Relaxed structures: FeNiTe2

Biaxial strain was applied to FeNiTe2 in the (11-20) plane. Positive strain is tensile. The atoms and the rest of the lattice relaxed, so that the only stress is the imposed one.

FeNiTe2 (P-3m1), -1.2% biaxial strain in the (11-20) plane, relaxed in PBEsol (VASP):
{"group": "C2/m", "cell": {"a": 6.664, "b": 3.936, "c": 5.155, "beta": 90.0}, "sites": [["Fe", "2c", 0, 0, 0.5], ["Ni", "2a", 0, 0, 0], ["Te", "4i", 0.165, 0.5, 0.7376]]}

FeNiTe2 (P-3m1), -2.4% biaxial strain in the (11-20) plane, relaxed in PBEsol (VASP):
{"group": "C2/m", "cell": {"a": 6.584, "b": 3.979, "c": 5.093, "beta": 90.0}, "sites": [["Fe", "2c", 0, 0, 0.5], ["Ni", "2a", 0, 0, 0], ["Te", "4i", 0.1632, 0.5, 0.7379]]}

FeNiTe2 (P-3m1), -3.6% biaxial strain in the (11-20) plane, relaxed in PBEsol (VASP):
{"group": "C2/m", "cell": {"a": 6.503, "b": 4.023, "c": 5.03, "beta": 90.0}, "sites": [["Fe", "2c", 0, 0, 0.5], ["Ni", "2a", 0, 0, 0], ["Te", "4i", 0.1612, 0.5, 0.7382]]}

FeNiTe2 (P-3m1), -3.6% biaxial strain in the (11-20) plane, other dimensions held, relaxed in PBEsol (VASP):
{"group": "C2/m", "cell": {"a": 6.503, "b": 3.894, "c": 5.03, "beta": 90.0}, "sites": [["Fe", "2c", 0, 0, 0.5], ["Ni", "2a", 0, 0, 0], ["Te", "4i", 0.1634, 0.5, 0.7389]]}
